Orthorhombic Gd2Zr3Ge3 from first principles

The starting structure is that of Sc2Nb3Si3 (Amm2), with Sc replaced by Gd, Nb replaced by Zr, and Si replaced by Ge.

Method
VASP relaxed the atoms and the lattice in PBE+U, with PBE PAW potentials (Ge_d, Zr_sv, Gd), a 520 eV cutoff, Gaussian smearing of 0.1 eV, U = 6 eV on Gd f and 5×4×4 k-points along the computed cell's own vectors. The spins are collinear and spin–orbit coupling is left out, so no moment has an orbital part. An atom's moment is the part within a sphere round it, so the atoms' moments needn't add up to the cell's. In a test, a search of spin orders like the one below ended with antiparallel spins for three in four known antiferromagnets, and with parallel ones for seven in eight ferromagnets.

Computing times, on virtual CPUs of a shared Intel Xeon server
Method | k-points | Work | Runs | Total CPU time
PBE+U (VASP) | 5×4×4 | 1 cell of 16 atoms, relaxed | 5 | 19 h
A total includes any relaxation, mostly from another method's geometry, and further runs for band edges, spin states, other properties or references, whose cells and meshes can differ.

The PBE+U formation energy is against the pure elements, each relaxed by the same method, and has no fitted corrections. In a test on known compounds, such values lay typically 0.05 eV per atom from measured enthalpies, and over 0.18 in one case of ten. It doesn't show whether the crystal is stable against other compounds.

Structure
The crystal is orthorhombic, Amm2 (No. 38), with a = 5.865 Å, b = 14.550 Å, c = 8.301 Å. These and the sites are of the conventional cell, and the computed one has 16 atoms.

Element | Site | Position | Spin moment in PBE+U (μB)
Ge | 2b | 1/2, 0, 0.4015 | −0.04
Ge | 4e | 1/2, 0.3011, 0.3014 | −0.02
Ge | 2a | 0, 0, 0.6173 | −0.02
Ge | 4d | 0, 0.1990, 0.1923 | −0.02
Zr | 4d | 0, 0.3704, 0.3695 | −0.04
Zr | 8f | 0.2477, 0.3336, 0.0020 | 0.07
Gd | 2b | 1/2, 0, 0.7582 | 6.96
Gd | 4e | 1/2, 0.1244, 0.1238 | 6.98
Gd | 2a | 0, 0, 0.2410 | 6.98

Results
Property | Method and value
Net spin moment of the 16-atom cell | PBE+U gives 29.72 μB
Formation energy | PBE+U gives −0.734 eV/atom
Volume | PBE+U gives 22.14 Å³ per atom

In PBE+U the state given has parallel spins, and no gap or one of under 0.1 eV. Its spins started with sizes of 7 μB on Gd. The crystal was first relaxed from a start with parallel spins, and two other patterns of signs were then tried at that geometry. The first state is the one given. The nearest other had antiparallel spins that don't cancel, with a net moment of 14.93 μB for this cell, and lay 1 meV per atom of Gd above it. So small a difference leaves the true order open. The relaxation kept the symmetry of the atoms and their starting spins. Any distortions of under 0.02 Å were then averaged out.